CaHfCo5Ni5 (Cmm2)

The starting structure is that of HoNi5 (P6/mmm), with Ho replaced by equal parts of Ca and Hf and half of the Ni replaced by Co in one ordered arrangement.

Method
VASP relaxed the cell in LDA, with PBE PAW potentials (Ca_sv, Co, Ni, Hf_pv), a 450 eV cutoff, Gaussian smearing of 0.1 eV. A copy was also relaxed with the machine-learned potential PET-OMat-S.

Computing times, on virtual CPUs of a shared server
Method | k-points | One run
LDA (VASP) | 8×8×4 | 3.2 min on 8 CPUs
PET-OMat-S | n/a | under 1 s on 1 CPU
One run is the wall time to compute the 12-atom cell from scratch, at fixed geometry with those k-points, plus any analysis of its bands, orbitals and charges, which differs between methods.

The density of states is a broadened average over interpolated bands, and can be 20% or more from the value at the Fermi level itself. The spins were started parallel, and another order may lie lower. The k-mesh alone can make changes of about 3% in the density of states, so its trend here is hardly resolved.

Structure
The crystal is orthorhombic (Cmm2). Its primitive cell in extended XYZ format, in Å:
12
Lattice="4.0545 0 2.3574 -4.0545 0 2.3574 0 -7.6625 0" pbc="T T T"
Ca 0 -0.016 0
Co 1.189 -7.648 2.357
Co -1.189 -7.648 2.357
Co 1.507 -3.836 2.357
Co -1.507 -3.836 2.357
Co 0 -5.581 2.357
Ni 2.027 -1.878 1.179
Ni 0 -2.054 2.357
Ni -2.027 -1.878 1.179
Ni 2.027 -5.787 1.179
Ni -2.027 -5.787 1.179
Hf 0 -3.856 0

Stability
At 0 K, PET-OMat-S finds it unstable, with imaginary vibration in a supercell of 48 atoms (down to 67i cm⁻¹).

Properties
Formation energy (eV/atom): LDA gives −0.076, PET-OMat-S gives −0.058
Spin moment per atom (μB): LDA gives 0.61
Volume per atom (Å³): LDA gives 12.21, PET-OMat-S gives 13.20
Density of states within 0.4 eV of E_F (states/eV per atom): LDA gives 1.33

It has no band gap in LDA, and the states at the Fermi level are mainly Co d and Ni d.